Relaxed structures: TaWReS6

In a sheet of TaWReS6, one S atom in 30 (next to 1 Re and 2 W) was replaced by Cl or As. All runs used one cell of 45 atoms, in which the atoms and the in-plane lattice relaxed.

A sheet of TaWReS6, relaxed in r2SCAN:
45
Lattice="8.0114 -8.3083 0 8.0114 8.3083 0 0 0 16.2148" pbc="T T F"
S 6.409 -3.645 6.522
S 9.614 -3.645 6.522
S 4.807 4.663 6.522
S 8.011 4.663 6.522
S 11.216 4.663 6.522
S 8.011 -6.491 6.571
S 1.602 -0.894 6.554
S 4.807 -0.894 6.554
S 8.011 -0.894 6.554
S 11.216 -0.894 6.554
S 14.421 -0.894 6.554
S 3.205 1.818 6.571
S 6.409 1.818 6.571
S 9.614 1.818 6.571
S 12.818 1.818 6.571
Ta 4.807 -4.599 8.108
Ta 8.011 -4.599 8.108
Ta 11.216 -4.599 8.108
W 3.205 -1.806 8.108
W 6.409 -1.806 8.108
W 9.614 -1.806 8.108
W 12.818 -1.806 8.108
Re 1.602 0.899 8.108
Re 4.807 0.899 8.108
Re 8.011 0.899 8.108
Re 11.216 0.899 8.108
Re 14.421 0.899 8.108
Ta 6.409 3.709 8.108
Ta 9.614 3.709 8.108
W 8.011 6.503 8.108
S 8.011 -6.491 9.645
S 3.205 1.818 9.645
S 6.409 1.818 9.645
S 9.614 1.818 9.645
S 12.818 1.818 9.645
S 6.409 -3.645 9.693
S 9.614 -3.645 9.693
S 1.602 -0.894 9.661
S 4.807 -0.894 9.661
S 8.011 -0.894 9.661
S 11.216 -0.894 9.661
S 14.421 -0.894 9.661
S 4.807 4.663 9.693
S 8.011 4.663 9.693
S 11.216 4.663 9.693

A sheet of TaWReS6, relaxed in PBEsol:
45
Lattice="7.9164 -8.2089 0 7.9164 8.2089 0 0 0 16.2148" pbc="T T F"
S 6.333 -3.599 6.513
S 9.5 -3.599 6.513
S 1.583 -0.884 6.545
S 4.75 -0.884 6.545
S 7.916 -0.884 6.545
S 11.083 -0.884 6.545
S 14.25 -0.884 6.545
S 4.75 4.61 6.513
S 7.916 4.61 6.513
S 11.083 4.61 6.513
S 7.916 -6.415 6.564
S 3.167 1.794 6.564
S 6.333 1.794 6.564
S 9.5 1.794 6.564
S 12.666 1.794 6.564
Ta 4.75 -4.541 8.108
Ta 7.916 -4.541 8.108
Ta 11.083 -4.541 8.108
W 3.167 -1.785 8.108
W 6.333 -1.785 8.108
W 9.5 -1.785 8.108
W 12.666 -1.785 8.108
Re 1.583 0.887 8.108
Re 4.75 0.887 8.108
Re 7.916 0.887 8.108
Re 11.083 0.887 8.108
Re 14.25 0.887 8.108
Ta 6.333 3.668 8.108
Ta 9.5 3.668 8.108
W 7.916 6.424 8.108
S 7.916 -6.415 9.652
S 6.333 -3.599 9.703
S 9.5 -3.599 9.703
S 1.583 -0.884 9.67
S 4.75 -0.884 9.67
S 7.916 -0.884 9.67
S 11.083 -0.884 9.67
S 14.25 -0.884 9.67
S 3.167 1.794 9.652
S 6.333 1.794 9.652
S 9.5 1.794 9.652
S 12.666 1.794 9.652
S 4.75 4.61 9.703
S 7.916 4.61 9.703
S 11.083 4.61 9.703

A sheet of TaWReS6, relaxed in r2SCAN+rVV10:
45
Lattice="7.9799 -8.2781 0 7.9799 8.2781 0 0 0 16.2148" pbc="T T F"
S 6.384 -3.632 6.519
S 9.576 -3.632 6.519
S 4.788 4.646 6.519
S 7.98 4.646 6.519
S 11.172 4.646 6.519
S 7.98 -6.467 6.567
S 1.596 -0.891 6.551
S 4.788 -0.891 6.551
S 7.98 -0.891 6.551
S 11.172 -0.891 6.551
S 14.364 -0.891 6.551
S 3.192 1.811 6.567
S 6.384 1.811 6.567
S 9.576 1.811 6.567
S 12.768 1.811 6.567
Ta 4.788 -4.583 8.108
Ta 7.98 -4.583 8.108
Ta 11.172 -4.583 8.108
W 3.192 -1.8 8.108
W 6.384 -1.8 8.108
W 9.576 -1.8 8.108
W 12.768 -1.8 8.108
Re 1.596 0.896 8.108
Re 4.788 0.896 8.108
Re 7.98 0.896 8.108
Re 11.172 0.896 8.108
Re 14.364 0.896 8.108
Ta 6.384 3.696 8.108
Ta 9.576 3.696 8.108
W 7.98 6.479 8.108
S 7.98 -6.467 9.648
S 3.192 1.811 9.648
S 6.384 1.811 9.648
S 9.576 1.811 9.648
S 12.768 1.811 9.648
S 6.384 -3.632 9.697
S 9.576 -3.632 9.697
S 1.596 -0.891 9.665
S 4.788 -0.891 9.665
S 7.98 -0.891 9.665
S 11.172 -0.891 9.665
S 14.364 -0.891 9.665
S 4.788 4.646 9.697
S 7.98 4.646 9.697
S 11.172 4.646 9.697

A sheet of TaWReS6, relaxed in HSE06:
45
Lattice="7.9514 -8.2517 0 7.9514 8.2517 0 0 0 16.2148" pbc="T T F"
S 6.361 -3.618 6.522
S 9.542 -3.618 6.522
S 4.771 4.633 6.522
S 7.951 4.633 6.522
S 11.132 4.633 6.522
S 7.951 -6.45 6.573
S 1.59 -0.886 6.556
S 4.771 -0.886 6.556
S 7.951 -0.886 6.556
S 11.132 -0.886 6.556
S 14.313 -0.886 6.556
S 3.181 1.802 6.573
S 6.361 1.802 6.573
S 9.542 1.802 6.573
S 12.722 1.802 6.573
Ta 4.771 -4.571 8.108
Ta 7.951 -4.571 8.108
Ta 11.132 -4.571 8.108
W 3.181 -1.79 8.108
W 6.361 -1.79 8.108
W 9.542 -1.79 8.108
W 12.722 -1.79 8.108
Re 1.59 0.892 8.108
Re 4.771 0.892 8.108
Re 7.951 0.892 8.108
Re 11.132 0.892 8.108
Re 14.313 0.892 8.108
Ta 6.361 3.681 8.108
Ta 9.542 3.681 8.108
W 7.951 6.462 8.108
S 7.951 -6.45 9.643
S 3.181 1.802 9.643
S 6.361 1.802 9.643
S 9.542 1.802 9.643
S 12.722 1.802 9.643
S 6.361 -3.618 9.693
S 9.542 -3.618 9.693
S 1.59 -0.886 9.66
S 4.771 -0.886 9.66
S 7.951 -0.886 9.66
S 11.132 -0.886 9.66
S 14.313 -0.886 9.66
S 4.771 4.633 9.693
S 7.951 4.633 9.693
S 11.132 4.633 9.693

A sheet of TaWReS6, relaxed in HISS:
45
Lattice="7.9277 -8.2309 0 7.9277 8.2309 0 0 0 16.2148" pbc="T T F"
S 6.342 -3.61 6.533
S 9.513 -3.61 6.533
S 4.757 4.621 6.533
S 7.928 4.621 6.533
S 11.099 4.621 6.533
S 7.928 -6.433 6.581
S 1.586 -0.883 6.565
S 4.757 -0.883 6.565
S 7.928 -0.883 6.565
S 11.099 -0.883 6.565
S 14.27 -0.883 6.565
S 3.171 1.798 6.581
S 6.342 1.798 6.581
S 9.513 1.798 6.581
S 12.684 1.798 6.581
Ta 4.757 -4.563 8.108
Ta 7.928 -4.563 8.108
Ta 11.099 -4.563 8.108
W 3.171 -1.783 8.108
W 6.342 -1.783 8.108
W 9.513 -1.783 8.108
W 12.684 -1.783 8.108
Re 1.586 0.89 8.108
Re 4.757 0.89 8.108
Re 7.928 0.89 8.108
Re 11.099 0.89 8.108
Re 14.27 0.89 8.108
Ta 6.342 3.668 8.108
Ta 9.513 3.668 8.108
W 7.928 6.447 8.108
S 7.928 -6.433 9.634
S 3.171 1.798 9.634
S 6.342 1.798 9.634
S 9.513 1.798 9.634
S 12.684 1.798 9.634
S 6.342 -3.61 9.683
S 9.513 -3.61 9.683
S 1.586 -0.883 9.65
S 4.757 -0.883 9.65
S 7.928 -0.883 9.65
S 11.099 -0.883 9.65
S 14.27 -0.883 9.65
S 4.757 4.621 9.683
S 7.928 4.621 9.683
S 11.099 4.621 9.683

Cl substituting for S (next to 1 Re and 2 W) in a sheet of TaWReS6, 1 in 30, spin-polarized, relaxed in r2SCAN:
45
Lattice="8.033 -8.3137 0 8.033 8.3137 0 0 0 16.2148" pbc="T T F"
Cl 8.033 -1.005 6.382
S 6.414 -3.666 6.514
S 9.652 -3.666 6.514
S 4.797 -0.897 6.543
S 11.269 -0.897 6.543
S 4.832 4.66 6.532
S 8.033 4.665 6.547
S 11.234 4.66 6.532
S 8.033 -6.492 6.573
S 1.597 -0.895 6.563
S 14.469 -0.895 6.563
S 3.205 1.819 6.57
S 6.435 1.817 6.604
S 9.631 1.817 6.604
S 12.861 1.819 6.57
Ta 4.818 -4.605 8.108
Ta 8.033 -4.59 8.101
Ta 11.248 -4.605 8.108
W 3.207 -1.808 8.107
W 6.397 -1.819 8.078
W 9.669 -1.819 8.078
W 12.859 -1.808 8.107
Re 1.603 0.905 8.111
Re 4.801 0.894 8.102
Re 11.265 0.894 8.102
Re 14.463 0.905 8.111
Ta 6.425 3.714 8.132
Ta 9.641 3.714 8.132
W 8.033 6.509 8.122
Re 8.033 0.998 8.196
S 8.033 -6.482 9.643
S 4.829 -0.908 9.647
S 8.033 -0.887 9.599
S 11.237 -0.908 9.647
S 3.206 1.818 9.645
S 12.86 1.818 9.645
S 6.424 -3.625 9.681
S 9.642 -3.625 9.681
S 1.608 -0.89 9.666
S 14.457 -0.89 9.666
S 6.386 1.825 9.678
S 9.68 1.825 9.678
S 4.812 4.674 9.701
S 8.033 4.674 9.716
S 11.254 4.674 9.701

Cl substituting for S (next to 1 Re and 2 W) in a sheet of TaWReS6, 1 in 30, spin-polarized, relaxed in PBEsol:
45
Lattice="7.9284 -8.2156 0 7.9284 8.2156 0 0 0 16.2148" pbc="T T F"
Cl 7.928 -1.012 6.374
S 6.33 -3.623 6.502
S 9.527 -3.623 6.502
S 4.737 -0.884 6.534
S 11.12 -0.884 6.534
S 4.77 4.608 6.521
S 7.928 4.614 6.538
S 11.087 4.608 6.521
S 7.928 -6.42 6.564
S 1.577 -0.884 6.553
S 14.279 -0.884 6.553
S 3.169 1.795 6.564
S 6.361 1.795 6.598
S 9.495 1.795 6.598
S 12.687 1.795 6.564
Ta 4.754 -4.547 8.108
Ta 7.928 -4.537 8.099
Ta 11.103 -4.547 8.108
W 3.168 -1.787 8.106
W 6.326 -1.797 8.073
W 9.53 -1.797 8.073
W 12.688 -1.787 8.106
Re 1.584 0.893 8.11
Re 4.75 0.885 8.104
Re 11.107 0.885 8.104
Re 14.273 0.893 8.11
Ta 6.341 3.675 8.133
Ta 9.516 3.675 8.133
W 7.928 6.433 8.122
Re 7.928 0.975 8.202
S 7.928 -6.409 9.649
S 7.928 -0.884 9.62
S 6.342 -3.58 9.688
S 9.514 -3.58 9.688
S 1.59 -0.879 9.674
S 4.773 -0.897 9.654
S 11.084 -0.897 9.654
S 14.266 -0.879 9.674
S 3.169 1.794 9.652
S 6.304 1.806 9.689
S 9.552 1.806 9.689
S 12.687 1.794 9.652
S 4.747 4.624 9.711
S 7.928 4.624 9.726
S 11.11 4.624 9.711

Cl substituting for S (next to 1 Re and 2 W) in a sheet of TaWReS6, 1 in 30, spin-polarized, relaxed in r2SCAN+rVV10:
45
Lattice="8.0004 -8.2825 0 8.0004 8.2825 0 0 0 16.2148" pbc="T T F"
Cl 8 -1.003 6.378
S 6.388 -3.652 6.51
S 9.613 -3.652 6.51
S 4.778 -0.893 6.54
S 11.223 -0.893 6.54
S 4.812 4.642 6.528
S 8 4.646 6.544
S 11.189 4.642 6.528
S 8 -6.467 6.569
S 1.59 -0.891 6.559
S 14.41 -0.891 6.559
S 3.192 1.812 6.566
S 6.411 1.81 6.601
S 9.59 1.81 6.601
S 12.809 1.812 6.566
Ta 4.798 -4.588 8.108
Ta 8 -4.573 8.1
Ta 11.202 -4.588 8.108
W 3.194 -1.801 8.107
W 6.374 -1.811 8.078
W 9.627 -1.811 8.078
W 12.807 -1.801 8.107
Re 1.596 0.902 8.111
Re 4.783 0.892 8.102
Re 11.218 0.892 8.102
Re 14.405 0.902 8.111
Ta 6.398 3.7 8.132
Ta 9.603 3.7 8.132
W 8 6.483 8.122
Re 8 0.991 8.197
S 8 -6.457 9.647
S 8 -0.885 9.607
S 3.193 1.811 9.649
S 12.808 1.811 9.649
S 6.398 -3.611 9.684
S 9.602 -3.611 9.684
S 1.602 -0.886 9.669
S 4.81 -0.904 9.65
S 11.191 -0.904 9.65
S 14.399 -0.886 9.669
S 6.36 1.819 9.683
S 9.64 1.819 9.683
S 4.791 4.656 9.705
S 8 4.655 9.719
S 11.209 4.656 9.705

Cl substituting for S (next to 1 Re and 2 W) in a sheet of TaWReS6, 1 in 30, spin-polarized, relaxed in HSE06:
45
Lattice="7.9733 -8.2555 0 7.9733 8.2555 0 0 0 16.2148" pbc="T T F"
Cl 7.973 -1.01 6.38
S 6.366 -3.639 6.513
S 9.581 -3.639 6.513
S 4.76 -0.888 6.545
S 11.187 -0.888 6.545
S 4.796 4.63 6.531
S 7.973 4.633 6.549
S 11.15 4.63 6.531
S 7.973 -6.451 6.574
S 1.585 -0.887 6.565
S 14.362 -0.887 6.565
S 3.181 1.803 6.572
S 6.39 1.802 6.608
S 9.557 1.802 6.608
S 12.766 1.803 6.572
Ta 4.782 -4.576 8.108
Ta 7.973 -4.562 8.099
Ta 11.165 -4.576 8.108
W 3.183 -1.791 8.107
W 6.355 -1.8 8.074
W 9.592 -1.8 8.074
W 12.764 -1.791 8.107
Re 1.589 0.897 8.111
Re 4.767 0.888 8.101
Re 11.18 0.888 8.101
Re 14.357 0.897 8.111
Ta 6.375 3.686 8.134
Ta 9.571 3.686 8.134
W 7.973 6.466 8.122
Re 7.973 0.984 8.198
S 7.973 -6.439 9.641
S 4.795 -0.9 9.643
S 7.973 -0.882 9.606
S 11.151 -0.9 9.643
S 3.182 1.801 9.643
S 12.764 1.801 9.643
S 6.377 -3.596 9.678
S 9.569 -3.596 9.678
S 1.597 -0.882 9.664
S 14.35 -0.882 9.664
S 6.336 1.81 9.679
S 9.61 1.81 9.679
S 4.774 4.644 9.702
S 7.973 4.643 9.717
S 11.173 4.644 9.702

Cl substituting for S (next to 1 Re and 2 W) in a sheet of TaWReS6, 1 in 30, spin-polarized, relaxed in HISS:
45
Lattice="7.9522 -8.2355 0 7.9522 8.2355 0 0 0 16.2148" pbc="T T F"
Cl 7.952 -0.997 6.396
S 6.351 -3.628 6.524
S 9.554 -3.628 6.524
S 4.784 4.617 6.543
S 11.12 4.617 6.543
S 7.952 -6.434 6.582
S 1.579 -0.884 6.573
S 4.745 -0.887 6.554
S 11.159 -0.887 6.554
S 14.325 -0.884 6.573
S 3.17 1.8 6.579
S 6.369 1.797 6.615
S 9.536 1.797 6.615
S 12.734 1.8 6.579
S 7.952 4.619 6.558
Ta 4.771 -4.568 8.108
Ta 7.952 -4.554 8.1
Ta 11.133 -4.568 8.108
W 3.173 -1.784 8.107
W 6.333 -1.792 8.077
W 9.572 -1.792 8.077
W 12.732 -1.784 8.107
Re 1.585 0.896 8.11
Re 4.749 0.883 8.1
Re 11.155 0.883 8.1
Re 14.32 0.896 8.11
Ta 6.36 3.67 8.134
Ta 9.544 3.67 8.134
W 7.952 6.452 8.122
Re 7.952 0.985 8.195
S 7.952 -6.422 9.632
S 4.778 -0.897 9.636
S 7.952 -0.876 9.597
S 11.127 -0.897 9.636
S 3.172 1.798 9.634
S 12.733 1.798 9.634
S 6.36 -3.587 9.669
S 9.544 -3.587 9.669
S 1.591 -0.878 9.655
S 14.314 -0.878 9.655
S 6.316 1.803 9.67
S 9.588 1.803 9.67
S 4.762 4.631 9.69
S 7.952 4.63 9.706
S 11.142 4.631 9.69

As substituting for S (next to 1 Re and 2 W) in a sheet of TaWReS6, 1 in 30, relaxed in r2SCAN:
45
Lattice="8.0521 -8.3257 0 8.0521 8.3257 0 0 0 16.2148" pbc="T T F"
As 8.052 -0.893 6.353
S 6.442 -3.649 6.535
S 9.662 -3.649 6.535
S 4.832 4.671 6.54
S 8.052 4.669 6.543
S 11.272 4.671 6.54
S 8.052 -6.509 6.582
S 1.607 -0.899 6.565
S 4.82 -0.897 6.563
S 11.284 -0.897 6.563
S 14.497 -0.899 6.565
S 3.207 1.822 6.579
S 6.431 1.81 6.588
S 9.673 1.81 6.588
S 12.897 1.822 6.579
Ta 4.839 -4.602 8.115
Ta 8.052 -4.602 8.11
Ta 11.265 -4.602 8.115
W 3.213 -1.81 8.115
W 6.428 -1.8 8.109
W 9.676 -1.8 8.109
W 12.891 -1.81 8.115
Re 1.607 0.901 8.114
Re 4.807 0.902 8.108
Re 8.052 0.916 8.111
Re 11.297 0.902 8.108
Re 14.497 0.901 8.114
Ta 6.435 3.723 8.118
Ta 9.669 3.723 8.118
W 8.052 6.515 8.115
S 8.052 -6.506 9.642
S 8.052 -0.891 9.626
S 3.211 1.819 9.645
S 6.423 1.806 9.638
S 9.681 1.806 9.638
S 12.893 1.819 9.645
S 6.445 -3.654 9.689
S 9.659 -3.654 9.689
S 1.607 -0.898 9.664
S 4.818 -0.89 9.657
S 11.286 -0.89 9.657
S 14.497 -0.898 9.664
S 4.83 4.672 9.693
S 8.052 4.671 9.692
S 11.274 4.672 9.693

As substituting for S (next to 1 Re and 2 W) in a sheet of TaWReS6, 1 in 30, relaxed in PBEsol:
45
Lattice="7.9521 -8.2207 0 7.9521 8.2207 0 0 0 16.2148" pbc="T T F"
As 7.952 -0.888 6.34
S 6.364 -3.598 6.528
S 9.54 -3.598 6.528
S 4.769 4.615 6.526
S 7.952 4.612 6.533
S 11.135 4.615 6.526
S 7.952 -6.43 6.574
S 1.587 -0.886 6.552
S 4.761 -0.885 6.551
S 11.144 -0.885 6.551
S 14.317 -0.886 6.552
S 3.169 1.796 6.569
S 6.352 1.779 6.58
S 9.552 1.779 6.58
S 12.735 1.796 6.569
Ta 4.779 -4.545 8.114
Ta 7.952 -4.546 8.111
Ta 11.125 -4.545 8.114
W 3.171 -1.788 8.114
W 6.342 -1.776 8.113
W 9.562 -1.776 8.113
W 12.733 -1.788 8.114
Re 1.589 0.889 8.114
Re 4.748 0.888 8.109
Re 7.952 0.902 8.115
Re 11.156 0.888 8.109
Re 14.315 0.889 8.114
Ta 6.35 3.68 8.115
Ta 9.554 3.68 8.115
W 7.952 6.436 8.113
S 7.952 -0.883 9.638
S 6.343 1.784 9.646
S 9.561 1.784 9.646
S 7.952 -6.427 9.651
S 6.363 -3.606 9.699
S 9.541 -3.606 9.699
S 1.586 -0.886 9.675
S 4.754 -0.879 9.671
S 11.15 -0.879 9.671
S 14.318 -0.886 9.675
S 3.172 1.795 9.656
S 12.732 1.795 9.656
S 4.771 4.616 9.705
S 7.952 4.615 9.697
S 11.134 4.616 9.705

As substituting for S (next to 1 Re and 2 W) in a sheet of TaWReS6, 1 in 30, relaxed in r2SCAN+rVV10:
45
Lattice="8.0209 -8.2935 0 8.0209 8.2935 0 0 0 16.2148" pbc="T T F"
As 8.021 -0.891 6.35
S 6.417 -3.635 6.532
S 9.625 -3.635 6.532
S 4.813 4.652 6.536
S 8.021 4.651 6.54
S 11.229 4.652 6.536
S 8.021 -6.484 6.579
S 1.601 -0.895 6.56
S 4.802 -0.893 6.559
S 11.24 -0.893 6.559
S 14.441 -0.895 6.56
S 3.196 1.814 6.575
S 6.407 1.802 6.584
S 9.635 1.802 6.584
S 12.845 1.814 6.575
Ta 4.821 -4.585 8.115
Ta 8.021 -4.585 8.11
Ta 11.221 -4.585 8.115
W 3.2 -1.803 8.115
W 6.403 -1.793 8.109
W 9.639 -1.793 8.109
W 12.842 -1.803 8.115
Re 1.602 0.898 8.113
Re 4.791 0.898 8.108
Re 8.021 0.913 8.111
Re 11.251 0.898 8.108
Re 14.44 0.898 8.113
Ta 6.409 3.709 8.118
Ta 9.632 3.709 8.118
W 8.021 6.49 8.115
S 8.021 -6.48 9.645
S 8.021 -0.888 9.63
S 3.2 1.812 9.649
S 6.399 1.8 9.642
S 9.643 1.8 9.642
S 12.842 1.812 9.649
S 6.42 -3.641 9.692
S 9.622 -3.641 9.692
S 1.6 -0.894 9.668
S 4.799 -0.887 9.662
S 11.243 -0.887 9.662
S 14.441 -0.894 9.668
S 4.812 4.654 9.697
S 8.021 4.653 9.694
S 11.23 4.654 9.697

As substituting for S (next to 1 Re and 2 W) in a sheet of TaWReS6, 1 in 30, relaxed in HSE06:
45
Lattice="7.9925 -8.2623 0 7.9925 8.2623 0 0 0 16.2148" pbc="T T F"
As 7.993 -0.892 6.355
S 6.394 -3.618 6.534
S 9.591 -3.618 6.534
S 4.796 4.638 6.536
S 7.993 4.636 6.544
S 11.189 4.638 6.536
S 7.993 -6.462 6.583
S 1.594 -0.888 6.562
S 4.78 -0.889 6.562
S 11.205 -0.889 6.562
S 14.391 -0.888 6.562
S 3.186 1.805 6.579
S 6.385 1.788 6.591
S 9.6 1.788 6.591
S 12.8 1.805 6.579
Ta 4.804 -4.572 8.115
Ta 7.993 -4.571 8.109
Ta 11.181 -4.572 8.115
W 3.184 -1.793 8.115
W 6.372 -1.781 8.111
W 9.613 -1.781 8.111
W 12.801 -1.793 8.115
Re 1.597 0.894 8.113
Re 4.772 0.892 8.108
Re 7.993 0.905 8.114
Re 11.213 0.892 8.108
Re 14.388 0.894 8.113
Ta 6.382 3.695 8.117
Ta 9.603 3.695 8.117
W 7.993 6.473 8.114
S 7.993 -6.458 9.64
S 7.993 -0.887 9.626
S 3.189 1.803 9.645
S 6.376 1.787 9.635
S 9.609 1.787 9.635
S 12.796 1.803 9.645
S 6.397 -3.625 9.69
S 9.588 -3.625 9.69
S 1.593 -0.887 9.665
S 4.777 -0.882 9.659
S 11.208 -0.882 9.659
S 14.392 -0.887 9.665
S 4.795 4.639 9.696
S 7.993 4.638 9.689
S 11.19 4.639 9.696
